Relaxed structures: Pb3CdSSe3

A uniaxial stress strained Pb3CdSSe3 along [100]. Positive strain is tensile. Indices refer to the conventional cell of the ordered crystal (Imm2). The atoms and the rest of the lattice relaxed, so that the only stress is the imposed one.

Pb3CdSSe3 (Imm2), relaxed in r2SCAN+rVV10:
{"group": "Imm2", "cell": {"a": 4.103, "b": 8.549, "c": 12.259}, "sites": [["Cd", "2b", 0, 0.5, 0.6635], ["Pb", "2a", 0, 0, 0.6169], ["Pb", "4d", 0, 0.2612, 0.3677], ["S", "2a", 0, 0, 0.8363], ["Se", "2b", 0, 0.5, 0.8826], ["Se", "4d", 0, 0.2221, 0.1327]]}

Pb3CdSSe3 (Imm2), relaxed in rVV10:
{"group": "Imm2", "cell": {"a": 4.165, "b": 8.725, "c": 12.396}, "sites": [["Cd", "2b", 0, 0.5, 0.6632], ["Pb", "2a", 0, 0, 0.6179], ["Pb", "4d", 0, 0.2621, 0.368], ["S", "2a", 0, 0, 0.8395], ["Se", "2b", 0, 0.5, 0.8844], ["Se", "4d", 0, 0.2218, 0.1295]]}

Pb3CdSSe3 (Imm2), -1% uniaxial strain along [100], relaxed in r2SCAN+rVV10:
{"group": "Imm2", "cell": {"a": 4.062, "b": 8.6, "c": 12.248}, "sites": [["Cd", "2b", 0, 0.5, 0.6635], ["Pb", "2a", 0, 0, 0.6165], ["Pb", "4d", 0, 0.2615, 0.368], ["S", "2a", 0, 0, 0.8365], ["Se", "2b", 0, 0.5, 0.883], ["Se", "4d", 0, 0.2218, 0.1323]]}

Pb3CdSSe3 (Imm2), -1% uniaxial strain along [100], relaxed in rVV10:
{"group": "Imm2", "cell": {"a": 4.123, "b": 8.777, "c": 12.391}, "sites": [["Cd", "2b", 0, 0.5, 0.6633], ["Pb", "2a", 0, 0, 0.6175], ["Pb", "4d", 0, 0.2623, 0.3683], ["S", "2a", 0, 0, 0.8395], ["Se", "2b", 0, 0.5, 0.8848], ["Se", "4d", 0, 0.2215, 0.1291]]}

Pb3CdSSe3 (Imm2), +1% uniaxial strain along [100], relaxed in r2SCAN+rVV10:
{"group": "Imm2", "cell": {"a": 4.144, "b": 8.5, "c": 12.269}, "sites": [["Cd", "2b", 0, 0.5, 0.6635], ["Pb", "2a", 0, 0, 0.6172], ["Pb", "4d", 0, 0.2611, 0.3673], ["S", "2a", 0, 0, 0.8362], ["Se", "2b", 0, 0.5, 0.8823], ["Se", "4d", 0, 0.2223, 0.1331]]}

Pb3CdSSe3 (Imm2), +1% uniaxial strain along [100], relaxed in rVV10:
{"group": "Imm2", "cell": {"a": 4.206, "b": 8.675, "c": 12.404}, "sites": [["Cd", "2b", 0, 0.5, 0.6632], ["Pb", "2a", 0, 0, 0.6183], ["Pb", "4d", 0, 0.2618, 0.3677], ["S", "2a", 0, 0, 0.8394], ["Se", "2b", 0, 0.5, 0.8838], ["Se", "4d", 0, 0.2222, 0.1299]]}

Pb3CdSSe3 (Imm2), +2% uniaxial strain along [100], relaxed in r2SCAN+rVV10:
{"group": "Imm2", "cell": {"a": 4.185, "b": 8.451, "c": 12.276}, "sites": [["Cd", "2b", 0, 0.5, 0.6635], ["Pb", "2a", 0, 0, 0.6177], ["Pb", "4d", 0, 0.2608, 0.367], ["S", "2a", 0, 0, 0.8361], ["Se", "2b", 0, 0.5, 0.8817], ["Se", "4d", 0, 0.2227, 0.1335]]}

Pb3CdSSe3 (Imm2), +2% uniaxial strain along [100], relaxed in rVV10:
{"group": "Imm2", "cell": {"a": 4.248, "b": 8.627, "c": 12.409}, "sites": [["Cd", "2b", 0, 0.5, 0.6631], ["Pb", "2a", 0, 0, 0.6187], ["Pb", "4d", 0, 0.2616, 0.3674], ["S", "2a", 0, 0, 0.8394], ["Se", "2b", 0, 0.5, 0.8833], ["Se", "4d", 0, 0.2225, 0.1303]]}

Pb3CdSSe3 (Imm2), +2% uniaxial strain along [100], other dimensions held, relaxed in r2SCAN+rVV10:
{"group": "Imm2", "cell": {"a": 4.185, "b": 8.548, "c": 12.257}, "sites": [["Cd", "2b", 0, 0.5, 0.6633], ["Pb", "2a", 0, 0, 0.6186], ["Pb", "4d", 0, 0.2604, 0.3667], ["S", "2a", 0, 0, 0.8372], ["Se", "2b", 0, 0.5, 0.8816], ["Se", "4d", 0, 0.2223, 0.133]]}

Pb3CdSSe3 (Imm2), +2% uniaxial strain along [100], other dimensions held, relaxed in rVV10:
{"group": "Imm2", "cell": {"a": 4.248, "b": 8.725, "c": 12.396}, "sites": [["Cd", "2b", 0, 0.5, 0.663], ["Pb", "2a", 0, 0, 0.6192], ["Pb", "4d", 0, 0.2613, 0.367], ["S", "2a", 0, 0, 0.8402], ["Se", "2b", 0, 0.5, 0.8834], ["Se", "4d", 0, 0.2221, 0.13]]}
